Relaxed structures: Ba2Rh2Ga

In Ba2Rh2Ga, every Ga atom was replaced by Al, Si or Zn. Each began in the structure of Ba2Rh2Ga, and the atoms and the lattice relaxed within its symmetry.

Ba2Rh2Ga (R-3m), relaxed in PBEsol:
{"group": "R-3m", "cell": {"a": 4.347, "c": 29.051}, "sites": [["Ba", "6c", 0, 0, 0.4184], ["Ga", "3a", 0, 0, 0], ["Rh", "6c", 0, 0, 0.3143]]}

Ba2Rh2Ga (R-3m), relaxed in r2SCAN+SOC:
{"group": "R-3m", "cell": {"a": 4.383, "c": 29.778}, "sites": [["Ba", "6c", 0, 0, 0.4181], ["Ga", "3a", 0, 0, 0], ["Rh", "6c", 0, 0, 0.3153]]}

Ba2Rh2Ga (R-3m), relaxed in HSE06:
{"group": "R-3m", "cell": {"a": 4.394, "c": 29.744}, "sites": [["Ba", "6c", 0, 0, 0.4166], ["Ga", "3a", 0, 0, 0], ["Rh", "6c", 0, 0, 0.3148]]}

Ba2Rh2Al (R-3m), relaxed in PBEsol:
{"group": "R-3m", "cell": {"a": 4.296, "c": 29.32}, "sites": [["Al", "3a", 0, 0, 0], ["Ba", "6c", 0, 0, 0.4196], ["Rh", "6c", 0, 0, 0.3123]]}

Ba2Rh2Al (R-3m), relaxed in r2SCAN+SOC:
{"group": "R-3m", "cell": {"a": 4.34, "c": 30.085}, "sites": [["Al", "3a", 0, 0, 0], ["Ba", "6c", 0, 0, 0.4191], ["Rh", "6c", 0, 0, 0.3137]]}

Ba2Rh2Al (R-3m), relaxed in HSE06:
{"group": "R-3m", "cell": {"a": 4.337, "c": 30.02}, "sites": [["Al", "3a", 0, 0, 0], ["Ba", "6c", 0, 0, 0.4181], ["Rh", "6c", 0, 0, 0.3133]]}

Ba2Rh2Si (R-3m), relaxed in PBEsol:
{"group": "R-3m", "cell": {"a": 4.146, "c": 29.462}, "sites": [["Ba", "6c", 0, 0, 0.4227], ["Rh", "6c", 0, 0, 0.3122], ["Si", "3a", 0, 0, 0]]}

Ba2Rh2Si (R-3m), relaxed in r2SCAN+SOC:
{"group": "R-3m", "cell": {"a": 4.193, "c": 29.936}, "sites": [["Ba", "6c", 0, 0, 0.4225], ["Rh", "6c", 0, 0, 0.3134], ["Si", "3a", 0, 0, 0]]}

Ba2Rh2Si (R-3m), relaxed in HSE06:
{"group": "R-3m", "cell": {"a": 4.195, "c": 29.929}, "sites": [["Ba", "6c", 0, 0, 0.4213], ["Rh", "6c", 0, 0, 0.3136], ["Si", "3a", 0, 0, 0]]}

Ba2Rh2Zn (R-3m), relaxed in r2SCAN+SOC:
{"group": "R-3m", "cell": {"a": 4.508, "c": 28.264}, "sites": [["Ba", "6c", 0, 0, 0.4237], ["Rh", "6c", 0, 0, 0.3266], ["Zn", "3a", 0, 0, 0]]}

Ba2Rh2Zn (R-3m), relaxed in HSE06:
{"group": "R-3m", "cell": {"a": 4.533, "c": 28.342}, "sites": [["Ba", "6c", 0, 0, 0.4226], ["Rh", "6c", 0, 0, 0.3271], ["Zn", "3a", 0, 0, 0]]}

Ba2Rh2Si (R-3m), held on the lattice of Ba2Rh2Ga, relaxed in r2SCAN:
{"group": "R-3m", "cell": {"a": 4.386, "c": 29.74}, "sites": [["Ba", "6c", 0, 0, 0.4188], ["Rh", "6c", 0, 0, 0.3164], ["Si", "3a", 0, 0, 0]]}

Ba2Rh2Si (R-3m), held on the lattice of Ba2Rh2Ga, relaxed in PBEsol:
{"group": "R-3m", "cell": {"a": 4.347, "c": 29.051}, "sites": [["Ba", "6c", 0, 0, 0.4191], ["Rh", "6c", 0, 0, 0.315], ["Si", "3a", 0, 0, 0]]}

Ba2Rh2Si (R-3m), held on the lattice of Ba2Rh2Ga, relaxed in r2SCAN+SOC:
{"group": "R-3m", "cell": {"a": 4.383, "c": 29.779}, "sites": [["Ba", "6c", 0, 0, 0.4189], ["Rh", "6c", 0, 0, 0.3164], ["Si", "3a", 0, 0, 0]]}

Ba2Rh2Si (R-3m), held on the lattice of Ba2Rh2Ga, relaxed in HSE06:
{"group": "R-3m", "cell": {"a": 4.395, "c": 29.735}, "sites": [["Ba", "6c", 0, 0, 0.4173], ["Rh", "6c", 0, 0, 0.3166], ["Si", "3a", 0, 0, 0]]}
